Relaxed structures: CdIn2SiO6

Biaxial strain was applied to CdIn2SiO6 in the (0001) plane. Positive strain is tensile. Indices refer to the conventional cell of the ordered crystal (R3). The atoms and the rest of the lattice relaxed, so that the only stress is the imposed one.

CdIn2SiO6 (R3), relaxed in r2SCAN+D4:
{"group": "R3", "cell": {"a": 5.297, "c": 14.021}, "sites": [["Cd", "3a", 0, 0, 0.0021], ["In", "3a", 0, 0, 0.2208], ["In", "3a", 0, 0, 0.7349], ["O", "9b", 0.0544, 0.3649, 0.1259], ["O", "9b", 0.0708, 0.674, 0.276], ["Si", "3a", 0, 0, 0.5254]]}

CdIn2SiO6 (R3), +0.75% biaxial strain in the (0001) plane, relaxed in r2SCAN:
{"group": "R3", "cell": {"a": 5.347, "c": 13.983}, "sites": [["Cd", "3a", 0, 0, 0.9994], ["In", "3a", 0, 0, 0.2647], ["In", "3a", 0, 0, 0.779], ["O", "9b", 0.0082, 0.7386, 0.3905], ["O", "9b", 0.022, 0.3011, 0.5406], ["Si", "3a", 0, 0, 0.4747]]}

CdIn2SiO6 (R3), +0.75% biaxial strain in the (0001) plane, relaxed in PBEsol:
{"group": "R3", "cell": {"a": 5.351, "c": 13.961}, "sites": [["Cd", "3a", 0, 0, 0.9999], ["In", "3a", 0, 0, 0.221], ["In", "3a", 0, 0, 0.736], ["O", "9b", 0.0545, 0.3646, 0.1257], ["O", "9b", 0.0714, 0.6743, 0.2765], ["Si", "3a", 0, 0, 0.5253]]}

CdIn2SiO6 (R3), +1.5% biaxial strain in the (0001) plane, relaxed in r2SCAN:
{"group": "R3", "cell": {"a": 5.387, "c": 13.897}, "sites": [["Cd", "3a", 0, 0, 0.9994], ["In", "3a", 0, 0, 0.2215], ["In", "3a", 0, 0, 0.7359], ["O", "9b", 0.0543, 0.3659, 0.126], ["O", "9b", 0.0726, 0.6752, 0.2764], ["Si", "3a", 0, 0, 0.5251]]}

CdIn2SiO6 (R3), +1.5% biaxial strain in the (0001) plane, relaxed in PBEsol:
{"group": "R3", "cell": {"a": 5.391, "c": 13.872}, "sites": [["Cd", "3a", 0, 0, 0.0012], ["In", "3a", 0, 0, 0.2634], ["In", "3a", 0, 0, 0.7785], ["O", "9b", 0.0079, 0.7386, 0.39], ["O", "9b", 0.0228, 0.3017, 0.541], ["Si", "3a", 0, 0, 0.4749]]}

CdIn2SiO6 (R3), +2.25% biaxial strain in the (0001) plane, relaxed in r2SCAN:
{"group": "R3", "cell": {"a": 5.427, "c": 13.813}, "sites": [["Cd", "3a", 0, 0, 0.0017], ["In", "3a", 0, 0, 0.2636], ["In", "3a", 0, 0, 0.7778], ["O", "9b", 0.0087, 0.7397, 0.3902], ["O", "9b", 0.0213, 0.3003, 0.5408], ["Si", "3a", 0, 0, 0.4752]]}

CdIn2SiO6 (R3), +2.25% biaxial strain in the (0001) plane, relaxed in PBEsol:
{"group": "R3", "cell": {"a": 5.431, "c": 13.79}, "sites": [["Cd", "3a", 0, 0, 0.0025], ["In", "3a", 0, 0, 0.2628], ["In", "3a", 0, 0, 0.778], ["O", "9b", 0.0081, 0.7391, 0.3898], ["O", "9b", 0.0223, 0.3013, 0.5411], ["Si", "3a", 0, 0, 0.4751]]}

CdIn2SiO6 (R3), +2.25% biaxial strain in the (0001) plane, relaxed in r2SCAN+D4:
{"group": "R3", "cell": {"a": 5.417, "c": 13.753}, "sites": [["Cd", "3a", 0, 0, 0.0012], ["In", "3a", 0, 0, 0.2633], ["In", "3a", 0, 0, 0.7773], ["O", "9b", 0.0082, 0.7394, 0.3902], ["O", "9b", 0.0218, 0.3006, 0.5411], ["Si", "3a", 0, 0, 0.4754]]}

CdIn2SiO6 (R3), +2.25% biaxial strain in the (0001) plane, other dimensions held, relaxed in r2SCAN:
{"group": "R3", "cell": {"a": 5.427, "c": 14.074}, "sites": [["Cd", "3a", 0, 0, 0.0032], ["In", "3a", 0, 0, 0.2649], ["In", "3a", 0, 0, 0.7801], ["O", "9b", 0.0107, 0.7407, 0.3901], ["O", "9b", 0.0192, 0.2995, 0.5394], ["Si", "3a", 0, 0, 0.4744]]}

CdIn2SiO6 (R3), +2.25% biaxial strain in the (0001) plane, other dimensions held, relaxed in PBEsol:
{"group": "R3", "cell": {"a": 5.431, "c": 14.053}, "sites": [["Cd", "3a", 0, 0, 0.004], ["In", "3a", 0, 0, 0.2642], ["In", "3a", 0, 0, 0.7803], ["O", "9b", 0.0101, 0.7401, 0.3898], ["O", "9b", 0.0203, 0.3005, 0.5396], ["Si", "3a", 0, 0, 0.4743]]}
